Hf2NbC3 (P-3m1)

Hf2NbC3 was built from Ta2VC3 (P-3m1; itself made from TaC by substitution) by replacing V by Nb, then replacing Ta by Hf.

Method
PBE: plane-wave DFT (GPAW), gave the structure
SevenNet-0: machine-learned potential, relaxed for itself

Computing times, on virtual CPUs of a shared server
Method | k-points | Work | Runs | Total CPU time
PBE (GPAW) | 12×12×5 | 5 cells of 6 atoms, relaxed | 31 | 2.2 h
SevenNet-0 | n/a | 5 cells of 6 atoms, relaxed, some with phonons and elastic constants | 101 | 0.8 min
This crystal was computed as one of a series. A total includes any relaxation, mostly from another method's geometry, and further runs for band edges, spin states, other properties or references, whose cells and meshes can differ.

The formation energy's elemental references include diamond-cubic C. The density of states is a broadened average over interpolated bands, and can be 20% or more from the value at the Fermi level itself.

Properties
Property | PBE | SevenNet-0
Formation energy (eV/atom) | −0.881 | −0.872
Volume per atom (Å³) | 12.12 | 12.15
Bulk modulus (GPa) | n/a | 268
Density of states at E_F (states/eV per atom) | 0.27 | n/a

It has no band gap in PBE, and the states at the Fermi level are mainly Nb d, Hf d and C p.

Stability
At 0 K, SevenNet-0 finds no imaginary vibration in a supercell of 24 atoms.

Structure
data_Hf2NbC3
_symmetry_space_group_name_H-M 'P-3m1'
_symmetry_Int_Tables_number 164
_cell_length_a 3.248
_cell_length_b 3.248
_cell_length_c 7.963
_cell_angle_alpha 90
_cell_angle_beta 90
_cell_angle_gamma 120
loop_
_atom_site_label
_atom_site_fract_x
_atom_site_fract_y
_atom_site_fract_z
C1 0.3333 0.6667 0.3406
C2 0 0 0
Nb1 0 0 0.5
Hf1 0.6667 0.3333 0.1693